Relaxed structures: ZrHf2S

In ZrHf2S, a fraction x of the S atoms was replaced by Se. Every composition used one cell of 8 atoms with 2 of these sites, and the atoms and the lattice relaxed.

ZrHf2S (Cmcm), relaxed in mBEEF (VASP):
{"group": "Cmcm", "cell": {"a": 3.569, "b": 9.963, "c": 8.341}, "sites": [["Hf", "8f", 0, 0.3615, 0.5448], ["S", "4c", 0, 0.2259, 0.25], ["Zr", "4c", 0, 0.0588, 0.75]]}

ZrHf2S (Cmcm), relaxed in HSE12 (our DFT code):
{"group": "Cmcm", "cell": {"a": 3.589, "b": 10.119, "c": 8.366}, "sites": [["Hf", "8f", 0, 0.3617, 0.5453], ["S", "4c", 0, 0.227, 0.25], ["Zr", "4c", 0, 0.0613, 0.75]]}

Zr2Hf4SeS (Amm2), relaxed in PBEsol (our DFT code):
{"group": "Amm2", "cell": {"a": 8.406, "b": 3.593, "c": 10.087}, "sites": [["Hf", "4c", 0.199, 0, 0.6388], ["Hf", "4c", 0.2884, 0, 0.3637], ["S", "2a", 0, 0, 0.2292], ["Se", "2b", 0.5, 0, 0.7693], ["Zr", "2a", 0, 0, 0.9411], ["Zr", "2b", 0.5, 0, 0.0554]]}

Zr2Hf4SeS (Amm2), relaxed in mBEEF (VASP):
{"group": "Amm2", "cell": {"a": 8.456, "b": 3.601, "c": 10.049}, "sites": [["Hf", "4c", 0.2016, 0, 0.6385], ["Hf", "4c", 0.2872, 0, 0.3635], ["S", "2a", 0, 0, 0.2255], ["Se", "2b", 0.5, 0, 0.7723], ["Zr", "2a", 0, 0, 0.9415], ["Zr", "2b", 0.5, 0, 0.0568]]}

Zr2Hf4SeS (Amm2), relaxed in r2SCAN+SOC (our DFT code):
{"group": "Amm2", "cell": {"a": 8.515, "b": 3.612, "c": 10.193}, "sites": [["Hf", "4c", 0.2006, 0, 0.6383], ["Hf", "4c", 0.2876, 0, 0.364], ["S", "2a", 0, 0, 0.2266], ["Se", "2b", 0.5, 0, 0.7718], ["Zr", "2a", 0, 0, 0.9399], ["Zr", "2b", 0.5, 0, 0.0572]]}

Zr2Hf4SeS (Amm2), relaxed in HSE12 (our DFT code):
{"group": "Amm2", "cell": {"a": 8.493, "b": 3.622, "c": 10.191}, "sites": [["Hf", "4c", 0.2012, 0, 0.6384], ["Hf", "4c", 0.2876, 0, 0.3636], ["S", "2a", 0, 0, 0.2265], ["Se", "2b", 0.5, 0, 0.7721], ["Zr", "2a", 0, 0, 0.9391], ["Zr", "2b", 0.5, 0, 0.0583]]}

Zr2Hf4SeS (Amm2), relaxed in HSE06 (our DFT code):
{"group": "Amm2", "cell": {"a": 8.485, "b": 3.625, "c": 10.198}, "sites": [["Hf", "4c", 0.2008, 0, 0.6385], ["Hf", "4c", 0.2878, 0, 0.3636], ["S", "2a", 0, 0, 0.2272], ["Se", "2b", 0.5, 0, 0.7713], ["Zr", "2a", 0, 0, 0.9395], ["Zr", "2b", 0.5, 0, 0.0577]]}

ZrHf2Se (Cmcm), relaxed in PBEsol (our DFT code):
{"group": "Cmcm", "cell": {"a": 3.62, "b": 10.158, "c": 8.552}, "sites": [["Hf", "8f", 0, 0.3638, 0.5424], ["Se", "4c", 0, 0.2297, 0.25], ["Zr", "4c", 0, 0.056, 0.75]]}

ZrHf2Se (Cmcm), relaxed in r2SCAN+SOC (our DFT code):
{"group": "Cmcm", "cell": {"a": 3.642, "b": 10.267, "c": 8.652}, "sites": [["Hf", "8f", 0, 0.364, 0.5413], ["Se", "4c", 0, 0.2274, 0.25], ["Zr", "4c", 0, 0.0576, 0.75]]}

ZrHf2Se (Cmcm), relaxed in HSE12 (our DFT code):
{"group": "Cmcm", "cell": {"a": 3.651, "b": 10.268, "c": 8.62}, "sites": [["Hf", "8f", 0, 0.3636, 0.5411], ["Se", "4c", 0, 0.2273, 0.25], ["Zr", "4c", 0, 0.0582, 0.75]]}
